Relaxed structures: TiVGe

Films of TiVGe with (001) faces were cut to different thicknesses. Each has the bulk's composition, and bare surfaces. Indices refer to the conventional cell of the ordered crystal (Pnma). The in-plane lattice was held at the bulk's, and all atoms relaxed.

TiVGe (Pnma), relaxed in PBEsol (Quantum ESPRESSO):
{"group": "Pnma", "cell": {"a": 6.592, "b": 3.334, "c": 7.98}, "sites": [["Ge", "4c", 0.2431, 0.25, 0.1398], ["Ti", "4c", 0.0574, 0.25, 0.8345], ["V", "4c", 0.1219, 0.25, 0.4394]]}

The (001) surface of TiVGe (Pnma), 4.0 Å film, relaxed in r2SCAN (VASP):
6
Lattice="6.6255 0 0 0 3.3794 0 0 0 15.6433" pbc="T T F"
Ge 4.967 2.535 6.491
Ti 0.331 0.845 6.777
V 2.496 2.535 7.474
V 4.13 0.845 8.169
Ti 6.295 2.535 8.867
Ge 1.659 0.845 9.153

The (001) surface of TiVGe (Pnma), 4.0 Å film, relaxed in PBEsol (Quantum ESPRESSO):
6
Lattice="6.5915 0 0 0 3.3336 0 0 0 15.6433" pbc="T T F"
Ge 4.948 2.5 6.466
Ti 0.363 0.833 6.801
V 2.495 2.5 7.483
V 4.097 0.833 8.16
Ti 6.229 2.5 8.843
Ge 1.644 0.833 9.178

The (001) surface of TiVGe (Pnma), 8.0 Å film, relaxed in r2SCAN (VASP):
12
Lattice="6.6255 0 0 0 3.3794 0 0 0 19.6355" pbc="T T F"
Ge 5.008 2.535 6.617
Ti 0.328 0.845 6.75
V 2.463 2.535 7.33
V 4.115 0.845 8.216
Ge 1.656 0.845 9.002
Ti 6.308 2.535 9.144
Ti 2.995 2.535 10.492
Ge 4.968 0.845 10.633
V 0.802 0.845 11.42
V 5.775 2.535 12.306
Ti 3.64 0.845 12.886
Ge 1.695 2.535 13.019

The (001) surface of TiVGe (Pnma), 8.0 Å film, relaxed in PBEsol (Quantum ESPRESSO):
12
Lattice="6.5915 0 0 0 3.3336 0 0 0 19.6355" pbc="T T F"
Ge 4.987 2.5 6.594
Ti 0.36 0.833 6.773
V 2.449 2.5 7.36
V 4.08 0.833 8.218
Ge 1.638 0.833 9.025
Ti 6.261 2.5 9.126
Ti 2.965 2.5 10.509
Ge 4.933 0.833 10.61
V 0.785 0.833 11.417
V 5.745 2.5 12.275
Ti 3.656 0.833 12.862
Ge 1.691 2.5 13.041

The (001) surface of TiVGe (Pnma), 12.0 Å film, relaxed in r2SCAN (VASP):
18
Lattice="6.6255 0 0 0 3.3794 0 0 0 23.6278" pbc="T T F"
Ge 4.978 2.535 6.604
Ti 0.298 0.845 6.734
V 2.449 2.535 7.317
V 4.102 0.845 8.224
Ge 1.638 0.845 8.971
Ti 6.276 2.535 9.129
Ti 2.95 2.535 10.491
Ge 4.928 0.845 10.664
V 0.811 0.845 11.356
V 5.815 2.535 12.271
Ge 1.697 2.535 12.964
Ti 3.675 0.845 13.137
Ti 0.349 0.845 14.499
Ge 4.988 2.535 14.656
V 2.523 2.535 15.404
V 4.176 0.845 16.311
Ti 6.327 2.535 16.894
Ge 1.647 0.845 17.024

The (001) surface of TiVGe (Pnma), 12.0 Å film, relaxed in PBEsol (Quantum ESPRESSO):
18
Lattice="6.5915 0 0 0 3.3336 0 0 0 23.6278" pbc="T T F"
Ge 4.967 2.5 6.603
Ti 0.34 0.833 6.763
V 2.449 2.5 7.354
V 4.081 0.833 8.245
Ge 1.629 0.833 8.998
Ti 6.238 2.5 9.129
Ti 2.932 2.5 10.504
Ge 4.904 0.833 10.663
V 0.803 0.833 11.358
V 5.788 2.5 12.27
Ge 1.687 2.5 12.964
Ti 3.66 0.833 13.124
Ti 0.353 0.833 14.499
Ge 4.963 2.5 14.629
V 2.51 2.5 15.382
V 4.142 0.833 16.274
Ti 6.252 2.5 16.865
Ge 1.625 0.833 17.025

The (001) surface of TiVGe (Pnma), 16.0 Å film, relaxed in r2SCAN (VASP):
24
Lattice="6.6255 0 0 0 3.3794 0 0 0 27.62" pbc="T T F"
Ge 4.993 2.535 6.591
Ti 0.313 0.845 6.724
V 2.465 2.535 7.309
V 4.113 0.845 8.214
Ge 1.649 0.845 8.961
Ti 6.288 2.535 9.12
Ti 2.961 2.535 10.479
Ge 4.939 0.845 10.655
V 0.814 0.845 11.344
V 5.816 2.535 12.277
Ge 1.705 2.535 12.935
Ti 3.698 0.845 13.125
Ti 0.385 0.845 14.495
Ge 5.018 2.535 14.685
V 2.503 2.535 15.343
V 4.127 0.845 16.276
Ge 1.626 0.845 16.965
Ti 6.273 2.535 17.141
Ti 2.975 2.535 18.5
Ge 4.961 0.845 18.659
V 0.801 0.845 19.406
V 5.777 2.535 20.311
Ti 3.625 0.845 20.896
Ge 1.68 2.535 21.029

The (001) surface of TiVGe (Pnma), 16.0 Å film, relaxed in PBEsol (Quantum ESPRESSO):
24
Lattice="6.5915 0 0 0 3.3336 0 0 0 27.62" pbc="T T F"
Ge 4.972 2.5 6.593
Ti 0.348 0.833 6.763
V 2.459 2.5 7.355
V 4.088 0.833 8.247
Ge 1.634 0.833 8.997
Ti 6.243 2.5 9.129
Ti 2.938 2.5 10.5
Ge 4.909 0.833 10.667
V 0.801 0.833 11.354
V 5.784 2.5 12.29
Ge 1.694 2.5 12.941
Ti 3.679 0.833 13.126
Ti 0.383 0.833 14.494
Ge 4.989 2.5 14.679
V 2.488 2.5 15.33
V 4.096 0.833 16.266
Ge 1.614 0.833 16.953
Ti 6.234 2.5 17.12
Ti 2.947 2.5 18.491
Ge 4.93 0.833 18.623
V 0.792 0.833 19.373
V 5.755 2.5 20.265
Ti 3.644 0.833 20.857
Ge 1.676 2.5 21.027
